Crystal record: BaIr2 (P4332)

The starting structure is a guess, made by putting other elements into another crystal's structure, and relaxing or resizing it with learned potentials.

How was it computed?
The geometry is from r2SCAN (our DFT code, 500 eV cutoff) under symmetry constraints. Single-point runs followed with the hybrid HSE06 (our DFT code). Values from PBEsol (our DFT code) follow a separate relaxation.

Computing times, on virtual CPUs of a shared AMD EPYC server
Method | k-points | One run
r2SCAN (our DFT code) | 5×5×5 | 68 s on 1 CPU
r2SCAN (VASP) | 5×5×5 | not given
PBEsol (our DFT code) | 5×5×5 | 37 s on 1 CPU
r2SCAN+SOC (our DFT code) | 5×5×5 | 85 s on 2 CPUs
r2SCAN-L (VASP) | 5×5×5 | not given
TASK (VASP) | 5×5×5 | not given
HSE06 (our DFT code) | 5×5×5 | 64 s on 8 CPUs
One run is the wall time to compute the 12-atom cell from scratch, at fixed geometry with those k-points, plus any analysis of its bands, orbitals and charges, which differs between methods.

HSE06 tends to make a metal's bands too wide and its moments too large, so a GGA is often nearer to measurement. The density of states is a broadened average over interpolated bands, and can be 20% or more from the value at the Fermi level itself.

Where are the atoms?
The crystal is cubic (P4332). Its primitive cell in extended XYZ format, in Å:
12
Lattice="6.7451 0 0 0 6.7451 0 0 0 6.7451" pbc="T T T"
Ba 0.843 0.843 0.843
Ba 4.216 2.529 5.902
Ba 2.529 5.902 4.216
Ba 5.902 4.216 2.529
Ir 2.712 2.712 2.712
Ir 2.347 4.398 1.025
Ir 0.661 4.034 6.084
Ir 1.025 2.347 4.398
Ir 6.084 0.661 4.034
Ir 5.72 5.72 5.72
Ir 4.034 6.084 0.661
Ir 4.398 1.025 2.347

What does the calculation predict?
Formation energy (eV/atom): r2SCAN gives −0.357, PBEsol gives −0.162
Volume per atom (Å³): r2SCAN gives 25.57, PBEsol gives 24.98
Bulk modulus (GPa): PBEsol gives 106
Density of states within 0.4 eV of E_F (states/eV per atom): r2SCAN gives 0.60, HSE06 gives 0.52, PBEsol gives 0.62
Shear modulus (GPa): PBEsol gives 26
Debye temperature from elasticity (K): PBEsol gives 174

It has no band gap in r2SCAN, and the states at the Fermi level are mainly Ir d. It has none in HSE06 either.

What has been measured?
A sample of this composition has been made, with a cell that fits Fd-3m (Koshinuma et al., 2022).

What is known of its stability?
At 0 K, PBEsol finds no imaginary vibration at the zone centre.